Relaxed structures: CaMg6Y

One point defect at a time was put into CaMg6Y: Y-on-Mg antisite (site 2 of 2); Y-on-Ca antisite. The perfect cell has 32 atoms. Its lattice was held, and the atoms relaxed.

A neutral Y-on-Mg antisite (site 2 of 2) in CaMg6Y (P4/mmm), 32-atom cell, relaxed in r2SCAN (VASP):
{"group": "Imm2", "cell": {"a": 9.455, "b": 18.687, "c": 9.455}, "sites": [["Ca", "4d", 0, 0.1286, 0.9951], ["Ca", "4d", 0, 0.3739, 0.9998], ["Mg", "2a", 0, 0, 0.7497], ["Mg", "2b", 0, 0.5, 0.255], ["Mg", "2b", 0, 0.5, 0.7459], ["Mg", "4c", 0.2449, 0.5, 0.4915], ["Mg", "4c", 0.2465, 0, 0.5061], ["Mg", "4d", 0, 0.2486, 0.258], ["Mg", "4d", 0, 0.2512, 0.7422], ["Mg", "8e", 0.2418, 0.2495, 0.5012], ["Mg", "8e", 0.2476, 0.3723, 0.2499], ["Mg", "8e", 0.2495, 0.3717, 0.7507], ["Y", "2a", 0, 0, 0.2484], ["Y", "4d", 0, 0.123, 0.5025], ["Y", "4d", 0, 0.3758, 0.5018]]}

A neutral Y-on-Mg antisite (site 2 of 2) in CaMg6Y (P4/mmm), 32-atom cell, relaxed in PBEsol (VASP):
{"group": "Imm2", "cell": {"a": 9.384, "b": 18.599, "c": 9.384}, "sites": [["Ca", "4d", 0, 0.1283, 0.9956], ["Ca", "4d", 0, 0.3743, 0.9995], ["Mg", "2a", 0, 0, 0.7484], ["Mg", "2b", 0, 0.5, 0.2553], ["Mg", "2b", 0, 0.5, 0.7458], ["Mg", "4c", 0.2451, 0.5, 0.4938], ["Mg", "4c", 0.2458, 0, 0.5049], ["Mg", "4d", 0, 0.2493, 0.2576], ["Mg", "4d", 0, 0.2512, 0.7425], ["Mg", "8e", 0.2423, 0.2495, 0.5007], ["Mg", "8e", 0.2479, 0.373, 0.2499], ["Mg", "8e", 0.2497, 0.3727, 0.7506], ["Y", "2a", 0, 0, 0.25], ["Y", "4d", 0, 0.1235, 0.5018], ["Y", "4d", 0, 0.3759, 0.5021]]}

A neutral Y-on-Ca antisite in CaMg6Y (P4/mmm), 32-atom cell, relaxed in r2SCAN (VASP):
{"group": "I4/mmm", "cell": {"a": 9.455, "c": 18.687}, "sites": [["Ca", "2b", 0, 0, 0.5], ["Ca", "4e", 0, 0, 0.2492], ["Mg", "8f", 0.25, 0.25, 0.25], ["Mg", "8h", 0.2476, 0.2476, 0], ["Mg", "16n", 0, 0.2529, 0.1238], ["Mg", "16n", 0, 0.2559, 0.3747], ["Y", "2a", 0, 0, 0], ["Y", "4c", 0, 0.5, 0], ["Y", "4d", 0, 0.5, 0.25]]}

A neutral Y-on-Ca antisite in CaMg6Y (P4/mmm), 32-atom cell, relaxed in PBEsol (VASP):
{"group": "I4/mmm", "cell": {"a": 9.384, "c": 18.599}, "sites": [["Ca", "2b", 0, 0, 0.5], ["Ca", "4e", 0, 0, 0.2495], ["Mg", "8f", 0.25, 0.25, 0.25], ["Mg", "8h", 0.2473, 0.2473, 0], ["Mg", "16n", 0, 0.2527, 0.1237], ["Mg", "16n", 0, 0.2562, 0.3748], ["Y", "2a", 0, 0, 0], ["Y", "4c", 0, 0.5, 0], ["Y", "4d", 0, 0.5, 0.25]]}
